Relaxed structures: CsNa2VSe4

In CsNa2VSe4, every V atom was replaced by P, As, Nb or Ta. Each began in the structure of CsNa2VSe4, and the atoms and the lattice relaxed within its symmetry.

CsNa2VSe4 (I-42m), relaxed in PBEsol (VASP):
{"group": "I-42m", "cell": {"a": 7.455, "c": 8.898}, "sites": [["Cs", "2a", 0, 0, 0], ["Na", "4d", 0, 0.5, 0.25], ["Se", "8i", 0.1771, 0.1771, 0.3538], ["V", "2b", 0, 0, 0.5]]}

CsNa2VSe4 (I-42m), relaxed in LDA (GPAW):
{"group": "I-42m", "cell": {"a": 7.32, "c": 8.696}, "sites": [["Cs", "2a", 0, 0, 0], ["Na", "4d", 0, 0.5, 0.25], ["Se", "8i", 0.1788, 0.1788, 0.3518], ["V", "2b", 0, 0, 0.5]]}

CsNa2VSe4 (I-42m), relaxed in AM05 (SIESTA):
{"group": "I-42m", "cell": {"a": 7.535, "c": 9.081}, "sites": [["Cs", "2a", 0, 0, 0], ["Na", "4d", 0, 0.5, 0.25], ["Se", "8i", 0.1762, 0.1762, 0.3553], ["V", "2b", 0, 0, 0.5]]}

CsNa2PSe4 (I-42m), relaxed in LDA (GPAW):
{"group": "I-42m", "cell": {"a": 7.319, "c": 8.557}, "sites": [["Cs", "2a", 0, 0, 0], ["Na", "4d", 0, 0.5, 0.25], ["P", "2b", 0, 0, 0.5], ["Se", "8i", 0.1777, 0.1777, 0.358]]}

CsNa2PSe4 (I-42m), relaxed in r2SCAN (GPAW):
{"group": "I-42m", "cell": {"a": 7.469, "c": 8.959}, "sites": [["Cs", "2a", 0, 0, 0], ["Na", "4d", 0, 0.5, 0.25], ["P", "2b", 0, 0, 0.5], ["Se", "8i", 0.1738, 0.1738, 0.3616]]}

CsNa2PSe4 (I-42m), relaxed in HSE06 (VASP):
{"group": "I-42m", "cell": {"a": 7.468, "c": 9.054}, "sites": [["Cs", "2a", 0, 0, 0], ["Na", "4d", 0, 0.5, 0.25], ["P", "2b", 0, 0, 0.5], ["Se", "8i", 0.1723, 0.1723, 0.3625]]}

CsNa2AsSe4 (I-42m), relaxed in LDA (GPAW):
{"group": "I-42m", "cell": {"a": 7.416, "c": 8.601}, "sites": [["As", "2b", 0, 0, 0.5], ["Cs", "2a", 0, 0, 0], ["Na", "4d", 0, 0.5, 0.25], ["Se", "8i", 0.1844, 0.1844, 0.3512]]}

CsNa2AsSe4 (I-42m), relaxed in r2SCAN (GPAW):
{"group": "I-42m", "cell": {"a": 7.566, "c": 9.025}, "sites": [["As", "2b", 0, 0, 0.5], ["Cs", "2a", 0, 0, 0], ["Na", "4d", 0, 0.5, 0.25], ["Se", "8i", 0.18, 0.18, 0.3555]]}

CsNa2AsSe4 (I-42m), relaxed in HSE06 (VASP):
{"group": "I-42m", "cell": {"a": 7.565, "c": 9.143}, "sites": [["As", "2b", 0, 0, 0.5], ["Cs", "2a", 0, 0, 0], ["Na", "4d", 0, 0.5, 0.25], ["Se", "8i", 0.1786, 0.1786, 0.3564]]}

CsNa2NbSe4 (I-42m), relaxed in LDA (GPAW):
{"group": "I-42m", "cell": {"a": 7.42, "c": 8.84}, "sites": [["Cs", "2a", 0, 0, 0], ["Na", "4d", 0, 0.5, 0.25], ["Nb", "2b", 0, 0, 0.5], ["Se", "8i", 0.186, 0.186, 0.3458]]}

CsNa2NbSe4 (I-42m), relaxed in r2SCAN (GPAW):
{"group": "I-42m", "cell": {"a": 7.599, "c": 9.24}, "sites": [["Cs", "2a", 0, 0, 0], ["Na", "4d", 0, 0.5, 0.25], ["Nb", "2b", 0, 0, 0.5], ["Se", "8i", 0.1832, 0.1832, 0.3506]]}

CsNa2NbSe4 (I-42m), relaxed in HSE06 (VASP):
{"group": "I-42m", "cell": {"a": 7.606, "c": 9.343}, "sites": [["Cs", "2a", 0, 0, 0], ["Na", "4d", 0, 0.5, 0.25], ["Nb", "2b", 0, 0, 0.5], ["Se", "8i", 0.1822, 0.1822, 0.3524]]}

CsNa2TaSe4 (I-42m), relaxed in LDA (GPAW):
{"group": "I-42m", "cell": {"a": 7.422, "c": 8.852}, "sites": [["Cs", "2a", 0, 0, 0], ["Na", "4d", 0, 0.5, 0.25], ["Se", "8i", 0.186, 0.186, 0.3462], ["Ta", "2b", 0, 0, 0.5]]}

CsNa2TaSe4 (I-42m), relaxed in AM05 (SIESTA):
{"group": "I-42m", "cell": {"a": 7.622, "c": 9.2}, "sites": [["Cs", "2a", 0, 0, 0], ["Na", "4d", 0, 0.5, 0.25], ["Se", "8i", 0.1826, 0.1826, 0.3508], ["Ta", "2b", 0, 0, 0.5]]}

CsNa2TaSe4 (I-42m), held on the lattice of CsNa2VSe4, relaxed in PBEsol (VASP):
{"group": "I-42m", "cell": {"a": 7.455, "c": 8.897}, "sites": [["Cs", "2a", 0, 0, 0], ["Na", "4d", 0, 0.5, 0.25], ["Se", "8i", 0.1866, 0.1866, 0.3467], ["Ta", "2b", 0, 0, 0.5]]}

CsNa2TaSe4 (I-42m), held on the lattice of CsNa2VSe4, relaxed in LDA (GPAW):
{"group": "I-42m", "cell": {"a": 7.32, "c": 8.696}, "sites": [["Cs", "2a", 0, 0, 0], ["Na", "4d", 0, 0.5, 0.25], ["Se", "8i", 0.1885, 0.1885, 0.3446], ["Ta", "2b", 0, 0, 0.5]]}

CsNa2TaSe4 (I-42m), held on the lattice of CsNa2VSe4, relaxed in r2SCAN (GPAW):
{"group": "I-42m", "cell": {"a": 7.496, "c": 9.088}, "sites": [["Cs", "2a", 0, 0, 0], ["Na", "4d", 0, 0.5, 0.25], ["Se", "8i", 0.1853, 0.1853, 0.3493], ["Ta", "2b", 0, 0, 0.5]]}

CsNa2TaSe4 (I-42m), held on the lattice of CsNa2VSe4, relaxed in HSE06 (VASP):
{"group": "I-42m", "cell": {"a": 7.501, "c": 9.167}, "sites": [["Cs", "2a", 0, 0, 0], ["Na", "4d", 0, 0.5, 0.25], ["Se", "8i", 0.1846, 0.1846, 0.3505], ["Ta", "2b", 0, 0, 0.5]]}
